Relaxed structures: Rb2TaNbO6

In Rb2TaNbO6, every Ta atom was replaced by V, Sb or Bi. Each began in the structure of Rb2TaNbO6, and the atoms and the lattice relaxed within its symmetry.

Rb2TaNbO6 (Fm-3m), unstable to distortion according to a learned potential, relaxed in rSCAN (VASP):
{"group": "Fm-3m", "cell": {"a": 8.102}, "sites": [["Nb", "4a", 0, 0, 0], ["O", "24e", 0, 0, 0.2514], ["Rb", "8c", 0.25, 0.25, 0.25], ["Ta", "4b", 0, 0, 0.5]]}

Rb2TaNbO6 (Fm-3m), unstable to distortion according to a learned potential, relaxed in LDA (SIESTA):
{"group": "Fm-3m", "cell": {"a": 7.991}, "sites": [["Nb", "4a", 0, 0, 0], ["O", "24e", 0, 0, 0.2505], ["Rb", "8c", 0.25, 0.25, 0.25], ["Ta", "4b", 0, 0, 0.5]]}

Rb2VNbO6 (Fm-3m), unstable to distortion according to a learned potential, relaxed in PBEsol (VASP):
{"group": "Fm-3m", "cell": {"a": 7.866}, "sites": [["Nb", "4a", 0, 0, 0], ["O", "24e", 0, 0, 0.2564], ["Rb", "8c", 0.25, 0.25, 0.25], ["V", "4b", 0, 0, 0.5]]}

Rb2VNbO6 (Fm-3m), unstable to distortion according to a learned potential, relaxed in rSCAN (VASP):
{"group": "Fm-3m", "cell": {"a": 7.921}, "sites": [["Nb", "4a", 0, 0, 0], ["O", "24e", 0, 0, 0.2577], ["Rb", "8c", 0.25, 0.25, 0.25], ["V", "4b", 0, 0, 0.5]]}

Rb2VNbO6 (Fm-3m), unstable to distortion according to a learned potential, relaxed in LDA (SIESTA):
{"group": "Fm-3m", "cell": {"a": 7.806}, "sites": [["Nb", "4a", 0, 0, 0], ["O", "24e", 0, 0, 0.257], ["Rb", "8c", 0.25, 0.25, 0.25], ["V", "4b", 0, 0, 0.5]]}

Rb2SbNbO6 (Fm-3m), relaxed in PBEsol (VASP):
{"group": "Fm-3m", "cell": {"a": 8.044}, "sites": [["Nb", "4a", 0, 0, 0], ["O", "24e", 0, 0, 0.2486], ["Rb", "8c", 0.25, 0.25, 0.25], ["Sb", "4b", 0, 0, 0.5]]}

Rb2SbNbO6 (Fm-3m), relaxed in rSCAN (VASP):
{"group": "Fm-3m", "cell": {"a": 8.074}, "sites": [["Nb", "4a", 0, 0, 0], ["O", "24e", 0, 0, 0.2511], ["Rb", "8c", 0.25, 0.25, 0.25], ["Sb", "4b", 0, 0, 0.5]]}

Rb2SbNbO6 (Fm-3m), relaxed in LDA (SIESTA):
{"group": "Fm-3m", "cell": {"a": 8.017}, "sites": [["Nb", "4a", 0, 0, 0], ["O", "24e", 0, 0, 0.2476], ["Rb", "8c", 0.25, 0.25, 0.25], ["Sb", "4b", 0, 0, 0.5]]}

Rb2BiNbO6 (Fm-3m), relaxed in PBEsol (VASP):
{"group": "Fm-3m", "cell": {"a": 8.233}, "sites": [["Bi", "4b", 0, 0, 0.5], ["Nb", "4a", 0, 0, 0], ["O", "24e", 0, 0, 0.2415], ["Rb", "8c", 0.25, 0.25, 0.25]]}

Rb2BiNbO6 (Fm-3m), relaxed in rSCAN (VASP):
{"group": "Fm-3m", "cell": {"a": 8.28}, "sites": [["Bi", "4b", 0, 0, 0.5], ["Nb", "4a", 0, 0, 0], ["O", "24e", 0, 0, 0.2432], ["Rb", "8c", 0.25, 0.25, 0.25]]}

Rb2BiNbO6 (Fm-3m), relaxed in LDA (SIESTA):
{"group": "Fm-3m", "cell": {"a": 8.204}, "sites": [["Bi", "4b", 0, 0, 0.5], ["Nb", "4a", 0, 0, 0], ["O", "24e", 0, 0, 0.2407], ["Rb", "8c", 0.25, 0.25, 0.25]]}

Rb2VNbO6 (Fm-3m), held on the lattice of Rb2TaNbO6, relaxed in r2SCAN (VASP):
{"group": "Fm-3m", "cell": {"a": 8.08}, "sites": [["Nb", "4a", 0, 0, 0], ["O", "24e", 0, 0, 0.256], ["Rb", "8c", 0.25, 0.25, 0.25], ["V", "4b", 0, 0, 0.5]]}

Rb2VNbO6 (Fm-3m), held on the lattice of Rb2TaNbO6, relaxed in PBEsol (VASP):
{"group": "Fm-3m", "cell": {"a": 8.054}, "sites": [["Nb", "4a", 0, 0, 0], ["O", "24e", 0, 0, 0.2558], ["Rb", "8c", 0.25, 0.25, 0.25], ["V", "4b", 0, 0, 0.5]]}

Rb2VNbO6 (Fm-3m), held on the lattice of Rb2TaNbO6, relaxed in rSCAN (VASP):
{"group": "Fm-3m", "cell": {"a": 8.102}, "sites": [["Nb", "4a", 0, 0, 0], ["O", "24e", 0, 0, 0.2572], ["Rb", "8c", 0.25, 0.25, 0.25], ["V", "4b", 0, 0, 0.5]]}

Rb2VNbO6 (Fm-3m), held on the lattice of Rb2TaNbO6, relaxed in LDA (SIESTA):
{"group": "Fm-3m", "cell": {"a": 7.99}, "sites": [["Nb", "4a", 0, 0, 0], ["O", "24e", 0, 0, 0.2565], ["Rb", "8c", 0.25, 0.25, 0.25], ["V", "4b", 0, 0, 0.5]]}
